Relaxed structures: SnGeSi8

Biaxial strain was applied to SnGeSi8 in the (0001) plane. Positive strain is tensile. Indices refer to the conventional cell of the ordered crystal (R3m). The atoms and the rest of the lattice relaxed, so that the only stress is the imposed one.

SnGeSi8 (R3m), relaxed in PBEsol (VASP):
{"group": "R3m", "cell": {"a": 3.931, "c": 48.443}, "sites": [["Ge", "3a", 0, 0, 0.7011], ["Si", "3a", 0, 0, 0.0995], ["Si", "3a", 0, 0, 0.1481], ["Si", "3a", 0, 0, 0.3027], ["Si", "3a", 0, 0, 0.3512], ["Si", "3a", 0, 0, 0.4968], ["Si", "3a", 0, 0, 0.545], ["Si", "3a", 0, 0, 0.7509], ["Si", "3a", 0, 0, 0.9542], ["Sn", "3a", 0, 0, 0.9006]]}

SnGeSi8 (R3m), -0.75% biaxial strain in the (0001) plane, relaxed in PBE (Quantum ESPRESSO):
{"group": "R3m", "cell": {"a": 3.934, "c": 48.847}, "sites": [["Ge", "3a", 0, 0, 0.7011], ["Si", "3a", 0, 0, 0.0996], ["Si", "3a", 0, 0, 0.1482], ["Si", "3a", 0, 0, 0.3027], ["Si", "3a", 0, 0, 0.3511], ["Si", "3a", 0, 0, 0.497], ["Si", "3a", 0, 0, 0.5451], ["Si", "3a", 0, 0, 0.7508], ["Si", "3a", 0, 0, 0.9539], ["Sn", "3a", 0, 0, 0.9004]]}

SnGeSi8 (R3m), -0.75% biaxial strain in the (0001) plane, relaxed in PBEsol (VASP):
{"group": "R3m", "cell": {"a": 3.901, "c": 48.631}, "sites": [["Ge", "3a", 0, 0, 0.2988], ["Si", "3a", 0, 0, 0.0459], ["Si", "3a", 0, 0, 0.2492], ["Si", "3a", 0, 0, 0.4552], ["Si", "3a", 0, 0, 0.5032], ["Si", "3a", 0, 0, 0.6489], ["Si", "3a", 0, 0, 0.6972], ["Si", "3a", 0, 0, 0.852], ["Si", "3a", 0, 0, 0.9005], ["Sn", "3a", 0, 0, 0.0993]]}

SnGeSi8 (R3m), +0.75% biaxial strain in the (0001) plane, relaxed in PBE (Quantum ESPRESSO):
{"group": "R3m", "cell": {"a": 3.994, "c": 48.536}, "sites": [["Ge", "3a", 0, 0, 0.7009], ["Si", "3a", 0, 0, 0.0996], ["Si", "3a", 0, 0, 0.1485], ["Si", "3a", 0, 0, 0.3024], ["Si", "3a", 0, 0, 0.3512], ["Si", "3a", 0, 0, 0.4971], ["Si", "3a", 0, 0, 0.5455], ["Si", "3a", 0, 0, 0.751], ["Si", "3a", 0, 0, 0.9539], ["Sn", "3a", 0, 0, 0.9]]}

SnGeSi8 (R3m), +0.75% biaxial strain in the (0001) plane, relaxed in PBEsol (VASP):
{"group": "R3m", "cell": {"a": 3.96, "c": 48.26}, "sites": [["Ge", "3a", 0, 0, 0.701], ["Si", "3a", 0, 0, 0.0994], ["Si", "3a", 0, 0, 0.1483], ["Si", "3a", 0, 0, 0.3026], ["Si", "3a", 0, 0, 0.3513], ["Si", "3a", 0, 0, 0.4968], ["Si", "3a", 0, 0, 0.5452], ["Si", "3a", 0, 0, 0.751], ["Si", "3a", 0, 0, 0.9541], ["Sn", "3a", 0, 0, 0.9003]]}

SnGeSi8 (R3m), +1.5% biaxial strain in the (0001) plane, relaxed in PBE (Quantum ESPRESSO):
{"group": "R3m", "cell": {"a": 4.024, "c": 48.409}, "sites": [["Ge", "3a", 0, 0, 0.7008], ["Si", "3a", 0, 0, 0.0995], ["Si", "3a", 0, 0, 0.1486], ["Si", "3a", 0, 0, 0.3023], ["Si", "3a", 0, 0, 0.3512], ["Si", "3a", 0, 0, 0.4971], ["Si", "3a", 0, 0, 0.5457], ["Si", "3a", 0, 0, 0.7511], ["Si", "3a", 0, 0, 0.9539], ["Sn", "3a", 0, 0, 0.8998]]}

SnGeSi8 (R3m), +1.5% biaxial strain in the (0001) plane, relaxed in PBEsol (VASP):
{"group": "R3m", "cell": {"a": 3.99, "c": 48.094}, "sites": [["Ge", "3a", 0, 0, 0.2992], ["Si", "3a", 0, 0, 0.0459], ["Si", "3a", 0, 0, 0.2489], ["Si", "3a", 0, 0, 0.4545], ["Si", "3a", 0, 0, 0.5031], ["Si", "3a", 0, 0, 0.6487], ["Si", "3a", 0, 0, 0.6976], ["Si", "3a", 0, 0, 0.8515], ["Si", "3a", 0, 0, 0.9006], ["Sn", "3a", 0, 0, 0.1]]}

SnGeSi8 (R3m), +1.5% biaxial strain in the (0001) plane, other dimensions held, relaxed in PBE (Quantum ESPRESSO):
{"group": "R3m", "cell": {"a": 4.024, "c": 48.687}, "sites": [["Ge", "3a", 0, 0, 0.7009], ["Si", "3a", 0, 0, 0.0996], ["Si", "3a", 0, 0, 0.1485], ["Si", "3a", 0, 0, 0.3024], ["Si", "3a", 0, 0, 0.3512], ["Si", "3a", 0, 0, 0.4971], ["Si", "3a", 0, 0, 0.5456], ["Si", "3a", 0, 0, 0.751], ["Si", "3a", 0, 0, 0.9539], ["Sn", "3a", 0, 0, 0.8998]]}

SnGeSi8 (R3m), +1.5% biaxial strain in the (0001) plane, other dimensions held, relaxed in PBEsol (VASP):
{"group": "R3m", "cell": {"a": 3.99, "c": 48.447}, "sites": [["Ge", "3a", 0, 0, 0.2991], ["Si", "3a", 0, 0, 0.046], ["Si", "3a", 0, 0, 0.249], ["Si", "3a", 0, 0, 0.4545], ["Si", "3a", 0, 0, 0.503], ["Si", "3a", 0, 0, 0.6488], ["Si", "3a", 0, 0, 0.6975], ["Si", "3a", 0, 0, 0.8516], ["Si", "3a", 0, 0, 0.9005], ["Sn", "3a", 0, 0, 0.0999]]}
